Relaxed structures: TiNbSb

The crystal structure of TiNbSb was changed from I4mm to Pnma, I4/mmm or P4/nmm. The composition was held, and the atoms and the lattice relaxed within each structure's symmetry.

TiNbSb (I4mm), relaxed in PBEsol (our DFT code):
{"group": "I4mm", "cell": {"a": 3.505, "c": 8.842}, "sites": [["Nb", "2a", 0, 0, 0.6599], ["Sb", "2a", 0, 0, 0.3297], ["Ti", "2a", 0, 0, 0]]}

TiNbSb (I4mm), relaxed in MS0 (VASP):
{"group": "I4mm", "cell": {"a": 3.526, "c": 8.861}, "sites": [["Nb", "2a", 0, 0, 0.6608], ["Sb", "2a", 0, 0, 0.329], ["Ti", "2a", 0, 0, 0.9998]]}

TiNbSb (I4mm), relaxed in HSE06 (our DFT code):
{"group": "I4mm", "cell": {"a": 3.532, "c": 8.795}, "sites": [["Nb", "2a", 0, 0, 0.6622], ["Sb", "2a", 0, 0, 0.3291], ["Ti", "2a", 0, 0, 0.9983]]}

TiNbSb (I4mm), relaxed in HSEsol+SOC (our DFT code):
{"group": "I4mm", "cell": {"a": 3.504, "c": 8.742}, "sites": [["Nb", "2a", 0, 0, 0.6618], ["Sb", "2a", 0, 0, 0.3292], ["Ti", "2a", 0, 0, 0.9986]]}

TiNbSb (I4mm), relaxed in vdW-DF-cx (SIESTA):
{"group": "I4mm", "cell": {"a": 3.525, "c": 8.919}, "sites": [["Nb", "2a", 0, 0, 0.6593], ["Sb", "2a", 0, 0, 0.3296], ["Ti", "2a", 0, 0, 0.0007]]}

TiNbSb (Pnma), relaxed in PBEsol (our DFT code):
{"group": "Pnma", "cell": {"a": 7.021, "b": 3.585, "c": 8.914}, "sites": [["Nb", "4c", 0.1198, 0.25, 0.4223], ["Sb", "4c", 0.2101, 0.25, 0.1164], ["Ti", "4c", 0.0805, 0.25, 0.8002]]}

TiNbSb (Pnma), relaxed in MS0 (VASP):
{"group": "Pnma", "cell": {"a": 7.05, "b": 3.619, "c": 8.934}, "sites": [["Nb", "4c", 0.1211, 0.25, 0.4216], ["Sb", "4c", 0.2128, 0.25, 0.1157], ["Ti", "4c", 0.0784, 0.25, 0.8001]]}

TiNbSb (Pnma), relaxed in HSEsol+SOC (our DFT code):
{"group": "Pnma", "cell": {"a": 6.962, "b": 3.608, "c": 8.844}, "sites": [["Nb", "4c", 0.1225, 0.25, 0.4225], ["Sb", "4c", 0.2138, 0.25, 0.1172], ["Ti", "4c", 0.0783, 0.25, 0.8014]]}

TiNbSb (I4/mmm), relaxed in PBEsol (our DFT code):
{"group": "I4/mmm", "cell": {"a": 3.986, "c": 14.321}, "sites": [["Nb", "4c", 0, 0.5, 0], ["Sb", "4e", 0, 0, 0.3527], ["Ti", "4e", 0, 0, 0.1601]]}

TiNbSb (I4/mmm), relaxed in MS0 (VASP):
{"group": "I4/mmm", "cell": {"a": 4.009, "c": 14.379}, "sites": [["Nb", "4c", 0, 0.5, 0], ["Sb", "4e", 0, 0, 0.3536], ["Ti", "4e", 0, 0, 0.1616]]}

TiNbSb (I4/mmm), relaxed in HSEsol+SOC (our DFT code):
{"group": "I4/mmm", "cell": {"a": 3.974, "c": 14.246}, "sites": [["Nb", "4c", 0, 0.5, 0], ["Sb", "4e", 0, 0, 0.3534], ["Ti", "4e", 0, 0, 0.1613]]}

TiNbSb (P4/nmm), relaxed in r2SCAN (our DFT code):
{"group": "P4/nmm", "origin": 2, "cell": {"a": 3.56, "c": 8.83}, "sites": [["Nb", "2c", 0.25, 0.25, 0.5801], ["Sb", "2c", 0.25, 0.25, 0.2415], ["Ti", "2c", 0.25, 0.25, 0.9171]]}

TiNbSb (P4/nmm), relaxed in PBEsol (our DFT code):
{"group": "P4/nmm", "origin": 2, "cell": {"a": 3.519, "c": 8.799}, "sites": [["Nb", "2c", 0.25, 0.25, 0.5791], ["Sb", "2c", 0.25, 0.25, 0.2414], ["Ti", "2c", 0.25, 0.25, 0.9184]]}

TiNbSb (P4/nmm), relaxed in MS0 (VASP):
{"group": "P4/nmm", "origin": 2, "cell": {"a": 3.541, "c": 8.819}, "sites": [["Nb", "2c", 0.25, 0.25, 0.5797], ["Sb", "2c", 0.25, 0.25, 0.2428], ["Ti", "2c", 0.25, 0.25, 0.9172]]}

TiNbSb (P4/nmm), relaxed in HSE06 (our DFT code):
{"group": "P4/nmm", "origin": 2, "cell": {"a": 3.544, "c": 8.757}, "sites": [["Nb", "2c", 0.25, 0.25, 0.581], ["Sb", "2c", 0.25, 0.25, 0.2419], ["Ti", "2c", 0.25, 0.25, 0.9168]]}

TiNbSb (P4/nmm), relaxed in HSEsol+SOC (our DFT code):
{"group": "P4/nmm", "origin": 2, "cell": {"a": 3.515, "c": 8.702}, "sites": [["Nb", "2c", 0.25, 0.25, 0.581], ["Sb", "2c", 0.25, 0.25, 0.2416], ["Ti", "2c", 0.25, 0.25, 0.9172]]}

TiNbSb (P4/nmm), relaxed in vdW-DF-cx (SIESTA):
{"group": "P4/nmm", "origin": 2, "cell": {"a": 3.538, "c": 8.876}, "sites": [["Nb", "2c", 0.25, 0.25, 0.5781], ["Sb", "2c", 0.25, 0.25, 0.2408], ["Ti", "2c", 0.25, 0.25, 0.919]]}
